Relaxed structures: PtPdSi2

A uniaxial stress strained PtPdSi2 along [100]. Positive strain is tensile. Indices refer to the conventional cell of the ordered crystal (Pmn21). The atoms and the rest of the lattice relaxed, so that the only stress is the imposed one.

PtPdSi2 (Pmn21), +0.8% uniaxial strain along [100], relaxed in PBEsol (VASP):
{"group": "Pmn2_1", "cell": {"a": 3.567, "b": 5.537, "c": 5.972}, "sites": [["Pd", "2a", 0, 0.7529, 0.809], ["Pt", "2a", 0, 0.2518, 0.6909], ["Si", "2a", 0, 0.4307, 0.0814], ["Si", "2a", 0, 0.925, 0.4187]]}

PtPdSi2 (Pmn21), +1.6% uniaxial strain along [100], relaxed in PBEsol (VASP):
{"group": "Pmn2_1", "cell": {"a": 3.596, "b": 5.525, "c": 5.95}, "sites": [["Pd", "2a", 0, 0.7528, 0.8091], ["Pt", "2a", 0, 0.2518, 0.6909], ["Si", "2a", 0, 0.4306, 0.0829], ["Si", "2a", 0, 0.9251, 0.4171]]}
